Relaxed structures: C18H12N4

Hydrostatic pressure was applied to C18H12N4. The atoms and the lattice relaxed at each pressure.

C18H12N4 (P-1), relaxed in r2SCAN+D3(BJ):
{"group": "P-1", "cell": {"a": 6.347, "b": 7.503, "c": 8.044, "alpha": 104.03, "beta": 92.58, "gamma": 104.44}, "sites": [["C", "2i", 0.0169, 0.7023, 0.4023], ["C", "2i", 0.051, 0.4283, 0.4951], ["C", "2i", 0.192, 0.8109, 0.9306], ["C", "2i", 0.2716, 0.9346, 0.8306], ["C", "2i", 0.2779, 0.6566, 0.9298], ["C", "2i", 0.3051, 0.2754, 0.381], ["C", "2i", 0.4378, 0.905, 0.7304], ["C", "2i", 0.4426, 0.6254, 0.829], ["C", "2i", 0.4752, 0.2498, 0.2721], ["H", "2i", 0.0642, 0.834, 0.011], ["H", "2i", 0.2039, 0.0533, 0.8299], ["H", "2i", 0.2138, 0.5611, 0.0083], ["H", "2i", 0.2562, 0.1699, 0.4548], ["H", "2i", 0.4915, 0.4953, 0.1753], ["H", "2i", 0.4955, 0.9973, 0.3454], ["N", "2i", 0.0562, 0.8153, 0.3247], ["N", "2i", 0.213, 0.4125, 0.3903]]}

C18H12N4 (P-1), relaxed in rVV10:
{"group": "P-1", "cell": {"a": 6.35, "b": 7.485, "c": 8.041, "alpha": 103.31, "beta": 92.99, "gamma": 104.5}, "sites": [["C", "2i", 0.0166, 0.704, 0.4002], ["C", "2i", 0.051, 0.4277, 0.4958], ["C", "2i", 0.1915, 0.811, 0.9327], ["C", "2i", 0.2699, 0.9362, 0.8311], ["C", "2i", 0.2786, 0.656, 0.9327], ["C", "2i", 0.3061, 0.2737, 0.3816], ["C", "2i", 0.4361, 0.9072, 0.7301], ["C", "2i", 0.4432, 0.6256, 0.831], ["C", "2i", 0.4758, 0.2485, 0.2718], ["H", "2i", 0.064, 0.8337, 0.014], ["H", "2i", 0.2009, 0.0552, 0.8295], ["H", "2i", 0.2157, 0.5596, 0.0126], ["H", "2i", 0.2576, 0.1669, 0.4562], ["H", "2i", 0.4899, 0.4957, 0.1725], ["H", "2i", 0.4982, 0.9939, 0.347], ["N", "2i", 0.055, 0.8193, 0.322], ["N", "2i", 0.2133, 0.4119, 0.3903]]}

C18H12N4 (P-1), relaxed in r2SCAN+D3(BJ)-ATM:
{"group": "P-1", "cell": {"a": 6.364, "b": 7.541, "c": 8.075, "alpha": 104.19, "beta": 92.4, "gamma": 104.28}, "sites": [["C", "2i", 0.017, 0.7011, 0.4028], ["C", "2i", 0.0508, 0.4285, 0.495], ["C", "2i", 0.1929, 0.8109, 0.9301], ["C", "2i", 0.2723, 0.9338, 0.8305], ["C", "2i", 0.2788, 0.6573, 0.929], ["C", "2i", 0.3042, 0.2754, 0.3805], ["C", "2i", 0.4384, 0.9042, 0.7307], ["C", "2i", 0.4434, 0.6261, 0.8284], ["C", "2i", 0.4745, 0.2499, 0.272], ["H", "2i", 0.0652, 0.834, 0.0103], ["H", "2i", 0.2045, 0.0519, 0.8299], ["H", "2i", 0.2148, 0.5624, 0.007], ["H", "2i", 0.2548, 0.1699, 0.4532], ["H", "2i", 0.4907, 0.4941, 0.1761], ["H", "2i", 0.495, 0.9987, 0.3448], ["N", "2i", 0.0561, 0.8133, 0.3254], ["N", "2i", 0.2127, 0.4123, 0.3905]]}

C18H12N4 (P-1), at 0.5 GPa, relaxed in r2SCAN+D3(BJ):
{"group": "P-1", "cell": {"a": 6.303, "b": 7.398, "c": 7.908, "alpha": 103.87, "beta": 93.16, "gamma": 104.91}, "sites": [["C", "2i", 0.0168, 0.7061, 0.4023], ["C", "2i", 0.0516, 0.4279, 0.4948], ["C", "2i", 0.1881, 0.8101, 0.9329], ["C", "2i", 0.2694, 0.9363, 0.832], ["C", "2i", 0.2737, 0.6539, 0.9332], ["C", "2i", 0.3078, 0.2761, 0.3811], ["C", "2i", 0.4363, 0.9068, 0.7313], ["C", "2i", 0.4393, 0.6229, 0.8319], ["C", "2i", 0.4776, 0.2503, 0.2707], ["H", "2i", 0.0592, 0.8328, 0.0132], ["H", "2i", 0.202, 0.0565, 0.8306], ["H", "2i", 0.2086, 0.5568, 0.0128], ["H", "2i", 0.2602, 0.1702, 0.4574], ["H", "2i", 0.4956, 0.4997, 0.1722], ["H", "2i", 0.4958, 0.9937, 0.3454], ["N", "2i", 0.0572, 0.822, 0.3245], ["N", "2i", 0.2142, 0.4137, 0.3889]]}

C18H12N4 (P-1), at 0.5 GPa, relaxed in rVV10:
{"group": "P-1", "cell": {"a": 6.316, "b": 7.382, "c": 7.925, "alpha": 103.26, "beta": 93.47, "gamma": 104.99}, "sites": [["C", "2i", 0.0165, 0.7073, 0.4], ["C", "2i", 0.0515, 0.4272, 0.4956], ["C", "2i", 0.1887, 0.811, 0.9345], ["C", "2i", 0.2688, 0.9384, 0.8322], ["C", "2i", 0.275, 0.6539, 0.9352], ["C", "2i", 0.3089, 0.2746, 0.3823], ["C", "2i", 0.435, 0.9092, 0.7304], ["C", "2i", 0.4401, 0.6234, 0.833], ["C", "2i", 0.4779, 0.2488, 0.2712], ["H", "2i", 0.0604, 0.8336, 0.0159], ["H", "2i", 0.2005, 0.0592, 0.8303], ["H", "2i", 0.211, 0.5558, 0.016], ["H", "2i", 0.2621, 0.1679, 0.46], ["H", "2i", 0.4939, 0.4999, 0.1706], ["H", "2i", 0.4981, 0.9902, 0.3474], ["N", "2i", 0.0561, 0.8248, 0.3214], ["N", "2i", 0.2142, 0.4129, 0.389]]}

C18H12N4 (P-1), at 0.5 GPa, relaxed in r2SCAN+D3(BJ)-ATM:
{"group": "P-1", "cell": {"a": 6.317, "b": 7.421, "c": 7.935, "alpha": 103.97, "beta": 92.97, "gamma": 104.82}, "sites": [["C", "2i", 0.0168, 0.7052, 0.4025], ["C", "2i", 0.0514, 0.428, 0.4948], ["C", "2i", 0.1889, 0.8104, 0.9325], ["C", "2i", 0.2699, 0.9359, 0.8316], ["C", "2i", 0.2745, 0.6547, 0.9326], ["C", "2i", 0.3071, 0.276, 0.3809], ["C", "2i", 0.4367, 0.9063, 0.7312], ["C", "2i", 0.4399, 0.6236, 0.8314], ["C", "2i", 0.477, 0.2502, 0.2708], ["H", "2i", 0.0602, 0.8333, 0.0127], ["H", "2i", 0.2025, 0.0557, 0.8303], ["H", "2i", 0.2095, 0.558, 0.012], ["H", "2i", 0.2591, 0.1701, 0.4566], ["H", "2i", 0.4948, 0.4986, 0.1727], ["H", "2i", 0.4955, 0.9947, 0.3454], ["N", "2i", 0.0569, 0.8206, 0.3249], ["N", "2i", 0.2139, 0.4134, 0.389]]}

C18H12N4 (P-1), at 1 GPa, relaxed in r2SCAN+D3(BJ):
{"group": "P-1", "cell": {"a": 6.281, "b": 7.299, "c": 7.808, "alpha": 103.74, "beta": 93.53, "gamma": 105.31}, "sites": [["C", "2i", 0.0167, 0.7092, 0.4019], ["C", "2i", 0.0519, 0.4275, 0.4947], ["C", "2i", 0.1862, 0.8102, 0.9343], ["C", "2i", 0.2689, 0.9387, 0.8326], ["C", "2i", 0.271, 0.6521, 0.9354], ["C", "2i", 0.3102, 0.2769, 0.3822], ["C", "2i", 0.4356, 0.9089, 0.7311], ["C", "2i", 0.4369, 0.6209, 0.8334], ["C", "2i", 0.4793, 0.2505, 0.2705], ["H", "2i", 0.0567, 0.833, 0.0146], ["H", "2i", 0.2024, 0.0607, 0.8311], ["H", "2i", 0.2051, 0.5535, 0.0159], ["H", "2i", 0.2646, 0.1713, 0.4616], ["H", "2i", 0.4954, 0.9901, 0.3463], ["H", "2i", 0.4988, 0.5035, 0.1705], ["N", "2i", 0.0581, 0.8274, 0.3237], ["N", "2i", 0.2147, 0.4145, 0.3877]]}

C18H12N4 (P-1), at 1 GPa, relaxed in rVV10:
{"group": "P-1", "cell": {"a": 6.289, "b": 7.301, "c": 7.833, "alpha": 103.19, "beta": 93.8, "gamma": 105.39}, "sites": [["C", "2i", 0.0168, 0.7103, 0.4002], ["C", "2i", 0.0518, 0.4269, 0.4954], ["C", "2i", 0.1859, 0.8104, 0.9359], ["C", "2i", 0.2677, 0.94, 0.8332], ["C", "2i", 0.2716, 0.6517, 0.9373], ["C", "2i", 0.3112, 0.2755, 0.383], ["C", "2i", 0.4342, 0.9108, 0.7309], ["C", "2i", 0.4375, 0.6213, 0.8347], ["C", "2i", 0.4798, 0.2492, 0.2705], ["H", "2i", 0.0566, 0.8327, 0.0169], ["H", "2i", 0.2002, 0.0622, 0.8312], ["H", "2i", 0.2067, 0.5523, 0.0188], ["H", "2i", 0.2663, 0.1694, 0.4635], ["H", "2i", 0.4973, 0.5034, 0.1688], ["H", "2i", 0.4978, 0.9872, 0.3475], ["N", "2i", 0.0576, 0.8301, 0.3216], ["N", "2i", 0.2148, 0.4137, 0.3878]]}

C18H12N4 (P-1), at 1 GPa, relaxed in r2SCAN+D3(BJ)-ATM:
{"group": "P-1", "cell": {"a": 6.289, "b": 7.323, "c": 7.834, "alpha": 103.81, "beta": 93.38, "gamma": 105.24}, "sites": [["C", "2i", 0.0167, 0.7082, 0.4019], ["C", "2i", 0.0518, 0.4276, 0.4948], ["C", "2i", 0.1869, 0.8106, 0.9337], ["C", "2i", 0.2692, 0.9382, 0.8321], ["C", "2i", 0.2718, 0.653, 0.9348], ["C", "2i", 0.3095, 0.2767, 0.382], ["C", "2i", 0.436, 0.9084, 0.7309], ["C", "2i", 0.4376, 0.6218, 0.8331], ["C", "2i", 0.4787, 0.2503, 0.2706], ["H", "2i", 0.0575, 0.8334, 0.014], ["H", "2i", 0.2025, 0.0597, 0.8304], ["H", "2i", 0.2061, 0.5549, 0.0152], ["H", "2i", 0.2634, 0.1711, 0.4607], ["H", "2i", 0.4953, 0.9911, 0.3465], ["H", "2i", 0.4979, 0.5022, 0.1708], ["N", "2i", 0.0577, 0.8257, 0.3238], ["N", "2i", 0.2145, 0.4142, 0.388]]}

C18H12N4 (P-1), at 1.5 GPa, relaxed in r2SCAN+D3(BJ):
{"group": "P-1", "cell": {"a": 6.268, "b": 7.207, "c": 7.728, "alpha": 103.63, "beta": 93.8, "gamma": 105.63}, "sites": [["C", "2i", 0.0166, 0.7121, 0.4016], ["C", "2i", 0.0522, 0.427, 0.4946], ["C", "2i", 0.185, 0.8105, 0.9353], ["C", "2i", 0.269, 0.6502, 0.9368], ["C", "2i", 0.269, 0.9412, 0.8332], ["C", "2i", 0.3125, 0.2778, 0.3835], ["C", "2i", 0.4349, 0.6189, 0.8344], ["C", "2i", 0.4354, 0.911, 0.731], ["C", "2i", 0.4808, 0.2507, 0.2705], ["H", "2i", 0.0552, 0.8333, 0.0157], ["H", "2i", 0.2024, 0.5501, 0.018], ["H", "2i", 0.2035, 0.0651, 0.8319], ["H", "2i", 0.2694, 0.173, 0.4662], ["H", "2i", 0.4948, 0.9863, 0.347], ["H", "2i", 0.4983, 0.4926, 0.8303], ["N", "2i", 0.059, 0.8322, 0.323], ["N", "2i", 0.2149, 0.4149, 0.3866]]}

C18H12N4 (P-1), at 1.5 GPa, relaxed in rVV10:
{"group": "P-1", "cell": {"a": 6.274, "b": 7.224, "c": 7.755, "alpha": 103.12, "beta": 94.05, "gamma": 105.69}, "sites": [["C", "2i", 0.017, 0.7129, 0.4003], ["C", "2i", 0.052, 0.4265, 0.4952], ["C", "2i", 0.1839, 0.8099, 0.9367], ["C", "2i", 0.2672, 0.9417, 0.8339], ["C", "2i", 0.269, 0.6496, 0.9386], ["C", "2i", 0.3135, 0.2765, 0.384], ["C", "2i", 0.4337, 0.9124, 0.731], ["C", "2i", 0.4352, 0.6193, 0.8356], ["C", "2i", 0.4814, 0.2496, 0.2704], ["H", "2i", 0.054, 0.832, 0.0176], ["H", "2i", 0.2006, 0.0655, 0.8323], ["H", "2i", 0.2034, 0.5488, 0.0206], ["H", "2i", 0.2709, 0.1713, 0.4675], ["H", "2i", 0.4973, 0.984, 0.3476], ["H", "2i", 0.4997, 0.493, 0.8319], ["N", "2i", 0.0589, 0.8347, 0.3216], ["N", "2i", 0.2152, 0.4142, 0.3867]]}

C18H12N4 (P-1), at 1.5 GPa, relaxed in r2SCAN+D3(BJ)-ATM:
{"group": "P-1", "cell": {"a": 6.274, "b": 7.232, "c": 7.753, "alpha": 103.69, "beta": 93.69, "gamma": 105.55}, "sites": [["C", "2i", 0.0166, 0.7109, 0.4016], ["C", "2i", 0.0521, 0.4272, 0.4947], ["C", "2i", 0.1855, 0.8108, 0.9346], ["C", "2i", 0.2692, 0.9407, 0.8326], ["C", "2i", 0.2697, 0.6511, 0.9361], ["C", "2i", 0.3117, 0.2774, 0.3832], ["C", "2i", 0.4356, 0.6199, 0.834], ["C", "2i", 0.4357, 0.9106, 0.7307], ["C", "2i", 0.4802, 0.2504, 0.2707], ["H", "2i", 0.0557, 0.8335, 0.0148], ["H", "2i", 0.2033, 0.5515, 0.0171], ["H", "2i", 0.2034, 0.064, 0.8312], ["H", "2i", 0.2678, 0.1724, 0.465], ["H", "2i", 0.4947, 0.9872, 0.347], ["H", "2i", 0.4993, 0.4941, 0.83], ["N", "2i", 0.0587, 0.8304, 0.323], ["N", "2i", 0.2148, 0.4147, 0.387]]}

C18H12N4 (P-1), at 2 GPa, relaxed in r2SCAN+D3(BJ):
{"group": "P-1", "cell": {"a": 6.263, "b": 7.12, "c": 7.661, "alpha": 103.52, "beta": 94.01, "gamma": 105.9}, "sites": [["C", "2i", 0.0165, 0.7147, 0.4013], ["C", "2i", 0.0525, 0.4266, 0.4946], ["C", "2i", 0.1842, 0.811, 0.9359], ["C", "2i", 0.2671, 0.6485, 0.9376], ["C", "2i", 0.2697, 0.9441, 0.8338], ["C", "2i", 0.3145, 0.2785, 0.3849], ["C", "2i", 0.433, 0.6171, 0.8347], ["C", "2i", 0.4355, 0.9135, 0.7307], ["C", "2i", 0.482, 0.2507, 0.2709], ["H", "2i", 0.0542, 0.8339, 0.0162], ["H", "2i", 0.1999, 0.5469, 0.0192], ["H", "2i", 0.2055, 0.07, 0.833], ["H", "2i", 0.274, 0.1749, 0.4709], ["H", "2i", 0.4937, 0.9821, 0.3474], ["H", "2i", 0.4955, 0.4889, 0.8304], ["N", "2i", 0.0601, 0.8366, 0.3223], ["N", "2i", 0.2149, 0.4151, 0.3856]]}

C18H12N4 (P-1), at 2 GPa, relaxed in rVV10:
{"group": "P-1", "cell": {"a": 6.266, "b": 7.152, "c": 7.687, "alpha": 103.06, "beta": 94.27, "gamma": 105.92}, "sites": [["C", "2i", 0.0173, 0.7155, 0.4003], ["C", "2i", 0.0522, 0.4261, 0.495], ["C", "2i", 0.1826, 0.8098, 0.9374], ["C", "2i", 0.2671, 0.6478, 0.9395], ["C", "2i", 0.2672, 0.9437, 0.8346], ["C", "2i", 0.3156, 0.2774, 0.3852], ["C", "2i", 0.4334, 0.6175, 0.8361], ["C", "2i", 0.4335, 0.9142, 0.7311], ["C", "2i", 0.4827, 0.2498, 0.2705], ["H", "2i", 0.0522, 0.8318, 0.0182], ["H", "2i", 0.2009, 0.5457, 0.022], ["H", "2i", 0.2016, 0.0692, 0.8334], ["H", "2i", 0.2754, 0.1734, 0.4718], ["H", "2i", 0.4967, 0.9808, 0.3478], ["H", "2i", 0.4971, 0.4897, 0.8322], ["N", "2i", 0.0603, 0.839, 0.3215], ["N", "2i", 0.2152, 0.4145, 0.3856]]}

C18H12N4 (P-1), at 2 GPa, relaxed in r2SCAN+D3(BJ)-ATM:
{"group": "P-1", "cell": {"a": 6.268, "b": 7.142, "c": 7.685, "alpha": 103.57, "beta": 93.88, "gamma": 105.82}, "sites": [["C", "2i", 0.0165, 0.7137, 0.4013], ["C", "2i", 0.0524, 0.4267, 0.4946], ["C", "2i", 0.1845, 0.8111, 0.9353], ["C", "2i", 0.2677, 0.6493, 0.937], ["C", "2i", 0.2696, 0.9434, 0.8332], ["C", "2i", 0.3139, 0.2781, 0.3846], ["C", "2i", 0.4335, 0.6178, 0.8343], ["C", "2i", 0.4356, 0.9129, 0.7305], ["C", "2i", 0.4816, 0.2506, 0.271], ["H", "2i", 0.0546, 0.8341, 0.0156], ["H", "2i", 0.2006, 0.5481, 0.0185], ["H", "2i", 0.2051, 0.0688, 0.8322], ["H", "2i", 0.2726, 0.1742, 0.4696], ["H", "2i", 0.4938, 0.9831, 0.3475], ["H", "2i", 0.4963, 0.4901, 0.8301], ["N", "2i", 0.0597, 0.8349, 0.3222], ["N", "2i", 0.2148, 0.4149, 0.3859]]}
